Relaxed structures: YSeH

One point defect at a time was put into YSeH: Se vacancy; Y vacancy; Li interstitial. The perfect cell has 24 atoms. Its lattice was held, and the atoms relaxed.

A neutral Se vacancy in YSeH (P-6m2), 24-atom cell, relaxed in PBEsol (Quantum ESPRESSO):
{"group": "P-6m2", "cell": {"a": 7.586, "c": 7.701}, "sites": [["H", "2h", "1/3", "2/3", 0.2524], ["H", "6n", 0.3275, 0.1638, 0.2381], ["Se", "1b", 0, 0, 0.5], ["Se", "3j", 0.003, 0.5015, 0], ["Se", "3k", 0.5008, 0.0015, 0.5], ["Y", "2i", "2/3", "1/3", 0.2474], ["Y", "6n", 0.1669, 0.3337, 0.2508]]}

A neutral Se vacancy in YSeH (P-6m2), 24-atom cell, relaxed in PBE (VASP):
{"group": "P-6m2", "cell": {"a": 7.687, "c": 7.832}, "sites": [["H", "2h", "1/3", "2/3", 0.2523], ["H", "6n", 0.3263, 0.1631, 0.238], ["Se", "1b", 0, 0, 0.5], ["Se", "3j", 0.0026, 0.5013, 0], ["Se", "3k", 0.501, 0.002, 0.5], ["Y", "2i", "2/3", "1/3", 0.2474], ["Y", "6n", 0.1669, 0.3338, 0.251]]}

A neutral Y vacancy in YSeH (P-6m2), 24-atom cell, spin-polarized, relaxed in PBEsol (Quantum ESPRESSO):
{"group": "P-6m2", "cell": {"a": 7.586, "c": 7.701}, "sites": [["H", "1e", "2/3", "1/3", 0], ["H", "1f", "2/3", "1/3", 0.5], ["H", "3j", 0.1708, 0.3417, 0], ["H", "3k", 0.1672, 0.3343, 0.5], ["Se", "2h", "1/3", "2/3", 0.2481], ["Se", "6n", 0.3322, 0.1661, 0.2502], ["Y", "1b", 0, 0, 0.5], ["Y", "3j", 0.5033, 0.0065, 0], ["Y", "3k", 0.5004, 0.0008, 0.5]]}

A neutral Y vacancy in YSeH (P-6m2), 24-atom cell, spin-polarized, relaxed in PBE (VASP):
{"group": "P-6m2", "cell": {"a": 7.687, "c": 7.832}, "sites": [["H", "1e", "2/3", "1/3", 0], ["H", "1f", "2/3", "1/3", 0.5], ["H", "3j", 0.1778, 0.3556, 0], ["H", "3k", 0.1673, 0.3345, 0.5], ["Se", "2h", "1/3", "2/3", 0.2498], ["Se", "6n", 0.3336, 0.1668, 0.2513], ["Y", "1b", 0, 0, 0.5], ["Y", "3j", 0.5034, 0.0068, 0], ["Y", "3k", 0.5003, 0.0005, 0.5]]}

A neutral Li interstitial in YSeH (P-6m2), 24-atom cell, relaxed in PBEsol (Quantum ESPRESSO):
{"group": "Amm2", "cell": {"a": 7.701, "b": 7.586, "c": 13.139}, "sites": [["H", "4c", 0.2371, 0, 0.1652], ["H", "4c", 0.2541, 0, 0.6653], ["H", "8f", 0.2541, 0.2498, 0.9151], ["Li", "2a", 0, 0, 0.1652], ["Se", "2a", 0, 0, 0.3393], ["Se", "2a", 0, 0, 0.8318], ["Se", "2b", 0.5, 0, 0.3298], ["Se", "2b", 0.5, 0, 0.8318], ["Se", "4d", 0, 0.2388, 0.5781], ["Se", "4e", 0.5, 0.247, 0.0829], ["Y", "4c", 0.2529, 0, 0.995], ["Y", "4c", 0.2581, 0, 0.4985], ["Y", "8f", 0.2529, 0.2448, 0.7502]]}

A neutral Li interstitial in YSeH (P-6m2), 24-atom cell, relaxed in PBE (VASP):
{"group": "P-6m2", "cell": {"a": 7.687, "c": 7.832}, "sites": [["H", "2g", 0, 0, 0.235], ["H", "6n", 0.5002, 0.0003, 0.2542], ["Li", "1a", 0, 0, 0], ["Se", "1e", "2/3", "1/3", 0], ["Se", "1f", "2/3", "1/3", 0.5], ["Se", "3j", 0.1739, 0.3478, 0], ["Se", "3k", 0.1645, 0.329, 0.5], ["Y", "2h", "1/3", "2/3", 0.2585], ["Y", "6n", 0.3422, 0.1711, 0.2534]]}
